Tetragonal Sr2VSe4 from first principles

This crystal was modelled from Sr2VO4 (I4/mmm) by replacing O by Se.

VASP relaxed the cell in r2SCAN, with PBE PAW potentials (V_sv, Se, Sr_sv), a 520 eV cutoff, Gaussian smearing of 0.1 eV. A copy was also relaxed with PBEsol (Quantum ESPRESSO).

Computing times, on virtual CPUs of a shared Intel Xeon server
Method | k-points | One run
r2SCAN (VASP) | 8×8×8 | not given
r2SCAN (GPAW) | 8×8×8 | 33 min on 8 CPUs
PBEsol (Quantum ESPRESSO) | 8×8×8 | not given
MGGAC (VASP) | 8×8×8 | not given
HSE06 (VASP) | 5×5×5 | not given
PBEsol+DMFT (w2dynamics) | 8×8×8 | not given
One run is the wall time to compute the 7-atom cell from scratch, at fixed geometry with those k-points, plus any analysis of its bands, orbitals and charges, which differs between methods. DMFT's k-points and times are for primitive cells, which can have fewer atoms, and one run covers its bands and all the iterations of its loop.

A machine-learned potential finds that this structure, once disturbed, distorts and gains at least 68 meV per atom. r2SCAN tends to overstate a metal's moments. The density of states is a broadened average over interpolated bands, and can be 20% or more from the value at the Fermi level itself. The spins were started parallel, and another order may lie lower.

Property | Method and value
Formation energy (eV/atom) | r2SCAN gives −1.538, PBEsol gives −1.306
Spin moment per atom (μB) | r2SCAN gives 0.15, PBEsol gives 0.15
Volume per atom (Å³) | r2SCAN gives 26.48, PBEsol gives 25.24
Density of states at E_F (states/eV per atom) | r2SCAN gives 0.38, PBEsol gives 0.46

It has no band gap in r2SCAN, and the states at the Fermi level are mainly V d and Se p. Dynamical mean-field theory (PBEsol+DMFT in w2dynamics; U = 5.8 eV and J = 0.64 eV on V d; a static U of 3 eV on Se p) describes the paramagnet at 600 K. Such results depend on U and J, and some true Mott insulators stay metals. The paramagnet is a metal whose quasiparticles are damped, so its mass enhancement is rough. It has a mass enhancement of 2.1 and unscreened d moments of up to 1.1 μB.

The crystal is tetragonal, I4/mmm (No. 139), with a = 4.764 Å, c = 16.333 Å. Its sites are Se 4c (0, 1/2, 0), 4e (0, 0, 0.1648); V 2a (0, 0, 0); Sr 4e (0, 0, 0.3511).